Relaxed structures: PbSn4Te5

The amount of Sb in PbSn4Te5 was varied, by putting it in place of one Sn atom (site 2 of 2) in cells of 20 and 10 atoms. In each cell the atoms and the lattice relaxed.

PbSn4Te5 (I4/mmm), relaxed in LDA (CP2K):
{"group": "I4/mmm", "cell": {"a": 4.439, "c": 31.337}, "sites": [["Pb", "2a", 0, 0, 0], ["Sn", "4e", 0, 0, 0.2005], ["Sn", "4e", 0, 0, 0.3999], ["Te", "2b", 0, 0, 0.5], ["Te", "4e", 0, 0, 0.1012], ["Te", "4e", 0, 0, 0.3002]]}

Sb substituting for Sn (site 2 of 2) in PbSn4Te5 (I4/mmm), 12.5% Sb, spin-polarized, relaxed in r2SCAN (VASP) (doubtful: the cells may differ in a second way, such as a distortion that only some of them made, so their differences needn't come from the stated change):
20
Lattice="4.4961 4.4961 0 4.5351 -4.5351 0 -2.2481 -2.2481 -16.2084" pbc="T T T"
Te 0 0 -16.088
Te 4.516 -0.02 -16.096
Sn 0 0 -13.024
Sn 4.516 -0.019 -13.024
Te 2.268 -2.268 -12.859
Te 2.248 2.248 -12.838
Sn 2.268 -2.268 -9.784
Sn 2.248 2.248 -9.76
Te 0 0 -9.636
Te 4.516 -0.02 -9.629
Sb 4.516 -0.02 -6.629
Sn 0 0 -6.544
Te 2.268 -2.268 -6.395
Te 2.248 2.248 -6.409
Sn 2.248 2.248 -3.371
Sn 2.268 -2.268 -3.31
Te 4.516 -0.02 -3.291
Te 0 0 -3.221
Pb 0 0 -0.071
Pb 4.516 -0.019 -0.104

Sb substituting for Sn (site 2 of 2) in PbSn4Te5 (I4/mmm), 12.5% Sb, spin-polarized, relaxed in PBEsol (VASP) (doubtful):
20
Lattice="4.4286 4.4286 0 4.4601 -4.4601 0 -2.2143 -2.2143 -16.0027" pbc="T T T"
Te 4.444 -0.016 -15.983
Te 0 0 -15.948
Te 2.23 -2.23 -12.763
Sn 0 0 -12.81
Sn 4.444 -0.016 -12.811
Te 2.214 2.214 -12.714
Sn 2.23 -2.23 -9.663
Te 0 0 -9.56
Te 4.444 -0.016 -9.619
Sn 2.214 2.214 -9.607
Sb 4.444 -0.016 -6.521
Te 2.23 -2.23 -6.381
Sn 0 0 -6.405
Te 2.214 2.214 -6.317
Te 4.444 -0.016 -3.283
Sn 2.23 -2.23 -3.166
Te 0 0 -3.215
Sn 2.214 2.214 -3.189
Pb 4.444 -0.016 -0.073
Pb 0 0 0

Sb substituting for Sn (site 2 of 2) in PbSn4Te5 (I4/mmm), 12.5% Sb, spin-polarized, relaxed in SCAN (VASP) (doubtful):
20
Lattice="4.4633 4.4633 0 4.4835 -4.4835 0 -2.2316 -2.2316 -16.2629" pbc="T T T"
Te 4.473 -0.01 -16.175
Te 0 0 -16.119
Sn 0 0 -13.107
Sn 4.473 -0.01 -13.021
Te 2.242 -2.242 -12.91
Te 2.232 2.232 -12.884
Sn 2.242 -2.242 -9.857
Sn 2.232 2.232 -9.872
Te 4.473 -0.01 -9.76
Te 0 0 -9.642
Sb 4.473 -0.01 -6.661
Sn 0 0 -6.595
Te 2.242 -2.242 -6.4
Te 2.232 2.232 -6.373
Te 4.473 -0.01 -3.276
Sn 2.232 2.232 -3.343
Sn 2.242 -2.242 -3.227
Te 0 0 -3.209
Pb 0 0 -0.092
Pb 4.473 -0.01 -0.106

Sb substituting for Sn (site 2 of 2) in PbSn4Te5 (I4/mmm), 12.5% Sb, spin-polarized, relaxed in LDA (CP2K) (doubtful):
20
Lattice="4.4037 4.4037 0 4.4193 -4.4193 0 -2.2019 -2.2019 -15.9268" pbc="T T T"
Te 4.411 -0.008 -15.889
Te 0 0 -15.844
Sn 0 0 -12.797
Sn 4.411 -0.008 -12.761
Te 2.21 -2.21 -12.682
Te 2.202 2.202 -12.652
Sn 2.21 -2.21 -9.623
Te 4.411 -0.008 -9.589
Sn 2.202 2.202 -9.618
Te 0 0 -9.482
Sb 4.411 -0.008 -6.495
Sn 0 0 -6.416
Te 2.21 -2.21 -6.314
Te 2.202 2.202 -6.265
Sn 2.21 -2.21 -3.151
Te 0 0 -3.164
Te 4.411 -0.008 -3.207
Sn 2.202 2.202 -3.203
Pb 4.411 -0.008 -0.069
Pb 0 0 -0.048

Sb substituting for Sn (site 2 of 2) in PbSn4Te5 (I4/mmm), 25% Sb, relaxed in r2SCAN (VASP) (doubtful: the cells may differ in a second way, such as a distortion that only some of them made, so their differences needn't come from the stated change):
10
Lattice="0 -4.5362 0 -4.5362 0 0 2.2681 -2.2681 -15.9551" pbc="T T T"
Te 0 -4.536 -15.845
Sn 0 -4.536 -12.8
Te -2.268 -2.268 -12.673
Sn -2.268 -2.268 -9.593
Te 0 -4.536 -9.485
Sb 0 -4.536 -6.449
Te -2.268 -2.268 -6.346
Sn -2.268 -2.268 -3.293
Te 0 -4.536 -3.229
Pb 0 -4.536 -0.062

Sb substituting for Sn (site 2 of 2) in PbSn4Te5 (I4/mmm), 25% Sb, relaxed in PBEsol (VASP):
10
Lattice="0 -4.4752 0 -4.4752 0 0 2.2376 -2.2376 -15.69" pbc="T T T"
Te 0 -4.475 -15.668
Sn 0 -4.475 -12.554
Te -2.238 -2.238 -12.502
Te 0 -4.475 -9.394
Sn -2.238 -2.238 -9.391
Sb 0 -4.475 -6.303
Te -2.238 -2.238 -6.267
Te 0 -4.475 -3.205
Sn -2.238 -2.238 -3.16
Pb 0 -4.475 -0.007

Sb substituting for Sn (site 2 of 2) in PbSn4Te5 (I4/mmm), 25% Sb, relaxed in SCAN (VASP) (doubtful: the cells may differ in a second way, such as a distortion that only some of them made, so their differences needn't come from the stated change):
10
Lattice="0 -4.5079 0 -4.5079 0 0 2.254 -2.254 -15.8675" pbc="T T T"
Te 0 -4.508 -15.742
Sn 0 -4.508 -12.712
Te -2.254 -2.254 -12.605
Sn -2.254 -2.254 -9.554
Te 0 -4.508 -9.447
Sb 0 -4.508 -6.408
Te -2.254 -2.254 -6.305
Sn -2.254 -2.254 -3.27
Te 0 -4.508 -3.216
Pb 0 -4.508 -0.078

Sb substituting for Sn (site 2 of 2) in PbSn4Te5 (I4/mmm), 25% Sb, relaxed in LDA (CP2K):
10
Lattice="0 -4.445 0 -4.445 0 0 2.2225 -2.2225 -15.5866" pbc="T T T"
Te 0 -4.445 -15.56
Sn 0 -4.445 -12.487
Te -2.223 -2.223 -12.423
Te 0 -4.445 -9.337
Sn -2.223 -2.223 -9.345
Sb 0 -4.445 -6.264
Te -2.223 -2.223 -6.22
Te 0 -4.445 -3.149
Sn -2.223 -2.223 -3.137
Pb 0 -4.445 -0.011
